Monoclinic K6Zn3O from first principles

K6Zn3O was built from K6Hg3O (C2/m) by replacing Hg by Zn.

Method
We optimised the atoms and lattice with plane-wave PBEsol in our DFT code, keeping the symmetry. For comparison we relaxed it with the hybrid HSE06 (our DFT code), the machine-learned potential MACE-MPA-0 and the hybrid HSE03 (our DFT code).

Computing times, on virtual CPUs of a shared AMD EPYC server
Method | k-points | One run
PBEsol (our DFT code) | 5×5×5 | 60 s on 1 CPU
HSE03 (our DFT code) | 5×5×5 | 55 s on 8 CPUs
HSE06 (our DFT code) | 5×5×5 | 54 s on 8 CPUs
MACE-MPA-0 | n/a | under 1 s on 1 CPU
One run is the wall time to compute the 10-atom cell from scratch, at fixed geometry with those k-points, plus any analysis of its bands, orbitals and charges, which differs between methods.

HSE06 tends to make a metal's bands too wide and its moments too large, so a GGA is often nearer to measurement. HSE03 tends to make a metal's bands too wide and its moments too large, so a GGA is often nearer to measurement. HSE03 is the screened hybrid HSE with about the range that was first printed for it, which is shorter than HSE06's. The density of states is a broadened average over interpolated bands, and can be 20% or more from the value at the Fermi level itself.

Structure
{"space_group": "C2/m (No. 12)", "abc_angstrom": [13.07, 7.688, 6.891], "angles": [90, 91.47, 90], "sites": [["O", "2d", 0, 0.5, 0.5], ["K", "4i", 0.3756, 0, 0.1962], ["K", "8j", 0.1085, 0.2612, 0.3477], ["Zn", "2a", 0, 0, 0], ["Zn", "4i", 0.1564, 0, 0.814]]}

Stability
At 0 K, PBEsol finds almost no stiffness against one strain, though HSE06 finds no imaginary vibration at the zone centre.

Properties
Property | Method and value
Formation energy (eV/atom) | PBEsol gives −0.181, HSE06 gives −0.178, MACE-MPA-0 gives −0.248
Volume per atom (Å³) | PBEsol gives 34.61, HSE06 gives 37.74, MACE-MPA-0 gives 38.22, HSE03 gives 37.75
Density of states at E_F (states/eV per atom) | PBEsol gives 0.44, HSE06 gives 0.37, HSE03 gives 0.40
Highest phonon at Γ (cm⁻¹) | PBEsol gives 276, HSE06 gives 271, MACE-MPA-0 gives 252

It has no band gap in PBEsol. It has none in HSE03 or HSE06 either. OFR2 in the program VASP has no result, as it failed a test of convergence. r2SCAN in our DFT code has no result, as it relaxes the crystal to another structure.